Relaxed structures: PdSnSb2

In PdSnSb2, every Sb atom was replaced by In or Bi. Each began in the structure of PdSnSb2, and the atoms and the lattice relaxed within its symmetry.

PdSnSb2 (Cmmm), relaxed in r2SCAN (our DFT code):
{"group": "Cmmm", "cell": {"a": 5.736, "b": 8.273, "c": 4.161}, "sites": [["Pd", "2a", 0, 0, 0], ["Sb", "4j", 0, 0.2061, 0.5], ["Sn", "2b", 0, 0.5, 0]]}

PdSnSb2 (Cmmm), relaxed in optB88-vdW (VASP):
{"group": "Cmmm", "cell": {"a": 5.786, "b": 8.431, "c": 4.177}, "sites": [["Pd", "2a", 0, 0, 0], ["Sb", "4j", 0, 0.2051, 0.5], ["Sn", "2b", 0, 0.5, 0]]}

PdSnSb2 (Cmmm), relaxed in r2SCAN-L (VASP):
{"group": "Cmmm", "cell": {"a": 5.767, "b": 8.318, "c": 4.172}, "sites": [["Pd", "2a", 0, 0, 0], ["Sb", "4j", 0, 0.2073, 0.5], ["Sn", "2b", 0, 0.5, 0]]}

PdSnSb2 (Cmmm), relaxed in r2SCAN+SOC (our DFT code):
{"group": "Cmmm", "cell": {"a": 5.735, "b": 8.29, "c": 4.152}, "sites": [["Pd", "2a", 0, 0, 0], ["Sb", "4j", 0, 0.2063, 0.5], ["Sn", "2b", 0, 0.5, 0]]}

PdSnSb2 (Cmmm), relaxed in HISS (our DFT code):
{"group": "Cmmm", "cell": {"a": 5.778, "b": 7.997, "c": 4.198}, "sites": [["Pd", "2a", 0, 0, 0], ["Sb", "4j", 0, 0.2049, 0.5], ["Sn", "2b", 0, 0.5, 0]]}

PdSnSb2 (Cmmm), relaxed in HSE06 (our DFT code):
{"group": "Cmmm", "cell": {"a": 5.778, "b": 8.088, "c": 4.184}, "sites": [["Pd", "2a", 0, 0, 0], ["Sb", "4j", 0, 0.205, 0.5], ["Sn", "2b", 0, 0.5, 0]]}

PdSnIn2 (Cmmm), unstable to distortion according to a learned potential, relaxed in PBEsol (our DFT code):
{"group": "Cmmm", "cell": {"a": 5.321, "b": 11.153, "c": 3.205}, "sites": [["In", "4j", 0, 0.1952, 0.5], ["Pd", "2a", 0, 0, 0], ["Sn", "2b", 0, 0.5, 0]]}

PdSnIn2 (Cmmm), unstable to distortion according to a learned potential, relaxed in optB88-vdW (VASP):
{"group": "Cmmm", "cell": {"a": 5.35, "b": 11.339, "c": 3.363}, "sites": [["In", "4j", 0, 0.1913, 0.5], ["Pd", "2a", 0, 0, 0], ["Sn", "2b", 0, 0.5, 0]]}

PdSnIn2 (Cmmm), unstable to distortion according to a learned potential, relaxed in r2SCAN-L (VASP):
{"group": "Cmmm", "cell": {"a": 5.3, "b": 11.714, "c": 3.302}, "sites": [["In", "4j", 0, 0.1883, 0.5], ["Pd", "2a", 0, 0, 0], ["Sn", "2b", 0, 0.5, 0]]}

PdSnIn2 (Cmmm), unstable to distortion according to a learned potential, relaxed in r2SCAN+SOC (our DFT code):
{"group": "Cmmm", "cell": {"a": 5.192, "b": 11.651, "c": 3.328}, "sites": [["In", "4j", 0, 0.1856, 0.5], ["Pd", "2a", 0, 0, 0], ["Sn", "2b", 0, 0.5, 0]]}

PdSnIn2 (Cmmm), unstable to distortion according to a learned potential, relaxed in HSE06 (our DFT code):
{"group": "Cmmm", "cell": {"a": 5.246, "b": 11.891, "c": 3.177}, "sites": [["In", "4j", 0, 0.1888, 0.5], ["Pd", "2a", 0, 0, 0], ["Sn", "2b", 0, 0.5, 0]]}

PdSnIn2 (Cmmm), unstable to distortion according to a learned potential, relaxed in LDA (SIESTA) (doubtful: it relaxed to a cell whose proportions differ from the given one's by over 8%):
{"group": "Cmmm", "cell": {"a": 5.376, "b": 10.94, "c": 3.136}, "sites": [["In", "4j", 0, 0.2002, 0.5], ["Pd", "2a", 0, 0, 0], ["Sn", "2b", 0, 0.5, 0]]}

PdSnBi2 (Cmmm), relaxed in PBEsol (our DFT code):
{"group": "Cmmm", "cell": {"a": 5.818, "b": 8.728, "c": 4.205}, "sites": [["Bi", "4j", 0, 0.2001, 0.5], ["Pd", "2a", 0, 0, 0], ["Sn", "2b", 0, 0.5, 0]]}

PdSnBi2 (Cmmm), relaxed in optB88-vdW (VASP):
{"group": "Cmmm", "cell": {"a": 5.962, "b": 8.865, "c": 4.241}, "sites": [["Bi", "4j", 0, 0.2031, 0.5], ["Pd", "2a", 0, 0, 0], ["Sn", "2b", 0, 0.5, 0]]}

PdSnBi2 (Cmmm), relaxed in r2SCAN-L (VASP):
{"group": "Cmmm", "cell": {"a": 5.936, "b": 8.815, "c": 4.263}, "sites": [["Bi", "4j", 0, 0.2026, 0.5], ["Pd", "2a", 0, 0, 0], ["Sn", "2b", 0, 0.5, 0]]}

PdSnBi2 (Cmmm), relaxed in r2SCAN+SOC (our DFT code):
{"group": "Cmmm", "cell": {"a": 5.905, "b": 8.922, "c": 4.172}, "sites": [["Bi", "4j", 0, 0.2036, 0.5], ["Pd", "2a", 0, 0, 0], ["Sn", "2b", 0, 0.5, 0]]}

PdSnBi2 (Cmmm), relaxed in LDA (SIESTA):
{"group": "Cmmm", "cell": {"a": 5.842, "b": 8.657, "c": 4.161}, "sites": [["Bi", "4j", 0, 0.2049, 0.5], ["Pd", "2a", 0, 0, 0], ["Sn", "2b", 0, 0.5, 0]]}

PdSnBi2 (Cmmm), held on the lattice of PdSnSb2, relaxed in r2SCAN (our DFT code):
{"group": "Cmmm", "cell": {"a": 5.738, "b": 8.268, "c": 4.161}, "sites": [["Bi", "4j", 0, 0.2094, 0.5], ["Pd", "2a", 0, 0, 0], ["Sn", "2b", 0, 0.5, 0]]}

PdSnBi2 (Cmmm), held on the lattice of PdSnSb2, relaxed in PBEsol (our DFT code):
{"group": "Cmmm", "cell": {"a": 5.656, "b": 8.261, "c": 4.128}, "sites": [["Bi", "4j", 0, 0.2069, 0.5], ["Pd", "2a", 0, 0, 0], ["Sn", "2b", 0, 0.5, 0]]}

PdSnBi2 (Cmmm), held on the lattice of PdSnSb2, relaxed in optB88-vdW (VASP):
{"group": "Cmmm", "cell": {"a": 5.787, "b": 8.432, "c": 4.176}, "sites": [["Bi", "4j", 0, 0.2082, 0.5], ["Pd", "2a", 0, 0, 0], ["Sn", "2b", 0, 0.5, 0]]}

PdSnBi2 (Cmmm), held on the lattice of PdSnSb2, relaxed in r2SCAN-L (VASP):
{"group": "Cmmm", "cell": {"a": 5.768, "b": 8.317, "c": 4.172}, "sites": [["Bi", "4j", 0, 0.2102, 0.5], ["Pd", "2a", 0, 0, 0], ["Sn", "2b", 0, 0.5, 0]]}

PdSnBi2 (Cmmm), held on the lattice of PdSnSb2, relaxed in r2SCAN+SOC (our DFT code):
{"group": "Cmmm", "cell": {"a": 5.736, "b": 8.287, "c": 4.152}, "sites": [["Bi", "4j", 0, 0.2105, 0.5], ["Pd", "2a", 0, 0, 0], ["Sn", "2b", 0, 0.5, 0]]}

PdSnBi2 (Cmmm), held on the lattice of PdSnSb2, relaxed in HSE06 (our DFT code):
{"group": "Cmmm", "cell": {"a": 5.778, "b": 8.086, "c": 4.185}, "sites": [["Bi", "4j", 0, 0.2095, 0.5], ["Pd", "2a", 0, 0, 0], ["Sn", "2b", 0, 0.5, 0]]}

PdSnBi2 (Cmmm), held on the lattice of PdSnSb2, relaxed in LDA (SIESTA):
{"group": "Cmmm", "cell": {"a": 5.666, "b": 8.211, "c": 4.109}, "sites": [["Bi", "4j", 0, 0.2102, 0.5], ["Pd", "2a", 0, 0, 0], ["Sn", "2b", 0, 0.5, 0]]}
